Relaxed structures: NaIrTe2

In NaIrTe2, every Na atom was replaced by Li, K or Rb. Each began in the structure of NaIrTe2, and the atoms and the lattice relaxed within its symmetry.

NaIrTe2 (P-3m1), relaxed in PBEsol (VASP):
{"group": "P-3m1", "cell": {"a": 4.076, "c": 6.911}, "sites": [["Ir", "1b", 0, 0, 0.5], ["Na", "1a", 0, 0, 0], ["Te", "2d", "1/3", "2/3", 0.3161]]}

NaIrTe2 (P-3m1), relaxed in MS2 (GPAW):
{"group": "P-3m1", "cell": {"a": 4.053, "c": 6.949}, "sites": [["Ir", "1b", 0, 0, 0.5], ["Na", "1a", 0, 0, 0], ["Te", "2d", "1/3", "2/3", 0.3176]]}

NaIrTe2 (P-3m1), relaxed in r2SCANh (VASP):
{"group": "P-3m1", "cell": {"a": 4.065, "c": 6.984}, "sites": [["Ir", "1b", 0, 0, 0.5], ["Na", "1a", 0, 0, 0], ["Te", "2d", "1/3", "2/3", 0.3135]]}

NaIrTe2 (P-3m1), relaxed in HSE06 (VASP):
{"group": "P-3m1", "cell": {"a": 4.062, "c": 7.034}, "sites": [["Ir", "1b", 0, 0, 0.5], ["Na", "1a", 0, 0, 0], ["Te", "2d", "1/3", "2/3", 0.3162]]}

LiIrTe2 (P-3m1), relaxed in MS2 (GPAW):
{"group": "P-3m1", "cell": {"a": 4.086, "c": 5.882}, "sites": [["Ir", "1b", 0, 0, 0.5], ["Li", "1a", 0, 0, 0], ["Te", "2d", "1/3", "2/3", 0.2878]]}

LiIrTe2 (P-3m1), relaxed in r2SCANh (VASP):
{"group": "P-3m1", "cell": {"a": 4.083, "c": 6.057}, "sites": [["Ir", "1b", 0, 0, 0.5], ["Li", "1a", 0, 0, 0], ["Te", "2d", "1/3", "2/3", 0.287]]}

LiIrTe2 (P-3m1), relaxed in HSE06 (VASP):
{"group": "P-3m1", "cell": {"a": 4.083, "c": 6.012}, "sites": [["Ir", "1b", 0, 0, 0.5], ["Li", "1a", 0, 0, 0], ["Te", "2d", "1/3", "2/3", 0.2869]]}

KIrTe2 (P-3m1), relaxed in MS2 (GPAW):
{"group": "P-3m1", "cell": {"a": 4.08, "c": 7.684}, "sites": [["Ir", "1b", 0, 0, 0.5], ["K", "1a", 0, 0, 0], ["Te", "2d", "1/3", "2/3", 0.3369]]}

KIrTe2 (P-3m1), relaxed in r2SCANh (VASP):
{"group": "P-3m1", "cell": {"a": 4.093, "c": 7.73}, "sites": [["Ir", "1b", 0, 0, 0.5], ["K", "1a", 0, 0, 0], ["Te", "2d", "1/3", "2/3", 0.3335]]}

RbIrTe2 (P-3m1), relaxed in PBEsol (VASP):
{"group": "P-3m1", "cell": {"a": 4.109, "c": 7.913}, "sites": [["Ir", "1b", 0, 0, 0.5], ["Rb", "1a", 0, 0, 0], ["Te", "2d", "1/3", "2/3", 0.3416]]}

RbIrTe2 (P-3m1), relaxed in MS2 (GPAW):
{"group": "P-3m1", "cell": {"a": 4.097, "c": 8.001}, "sites": [["Ir", "1b", 0, 0, 0.5], ["Rb", "1a", 0, 0, 0], ["Te", "2d", "1/3", "2/3", 0.3445]]}

RbIrTe2 (P-3m1), relaxed in r2SCANh (VASP):
{"group": "P-3m1", "cell": {"a": 4.108, "c": 8.053}, "sites": [["Ir", "1b", 0, 0, 0.5], ["Rb", "1a", 0, 0, 0], ["Te", "2d", "1/3", "2/3", 0.3411]]}

RbIrTe2 (P-3m1), relaxed in HSE06 (VASP):
{"group": "P-3m1", "cell": {"a": 4.108, "c": 8.051}, "sites": [["Ir", "1b", 0, 0, 0.5], ["Rb", "1a", 0, 0, 0], ["Te", "2d", "1/3", "2/3", 0.3423]]}
